Relaxed structures: Ba2SrIrSe6

In Ba2SrIrSe6, every Ir atom was replaced by Co or Rh. Each began in the structure of Ba2SrIrSe6, and the atoms and the lattice relaxed within its symmetry.

Ba2SrCoSe6 (Fm-3m), spin-polarized, unstable to distortion according to a learned potential, relaxed in PBEsol (Quantum ESPRESSO):
{"group": "Fm-3m", "cell": {"a": 10.287}, "sites": [["Ba", "8c", 0.25, 0.25, 0.25], ["Co", "4b", 0, 0, 0.5], ["Se", "24e", 0, 0, 0.2758], ["Sr", "4a", 0, 0, 0]]}

Ba2SrRhSe6 (Fm-3m), spin-polarized, unstable to distortion according to a learned potential, relaxed in PBEsol (Quantum ESPRESSO):
{"group": "Fm-3m", "cell": {"a": 10.457}, "sites": [["Ba", "8c", 0.25, 0.25, 0.25], ["Rh", "4b", 0, 0, 0.5], ["Se", "24e", 0, 0, 0.2692], ["Sr", "4a", 0, 0, 0]]}
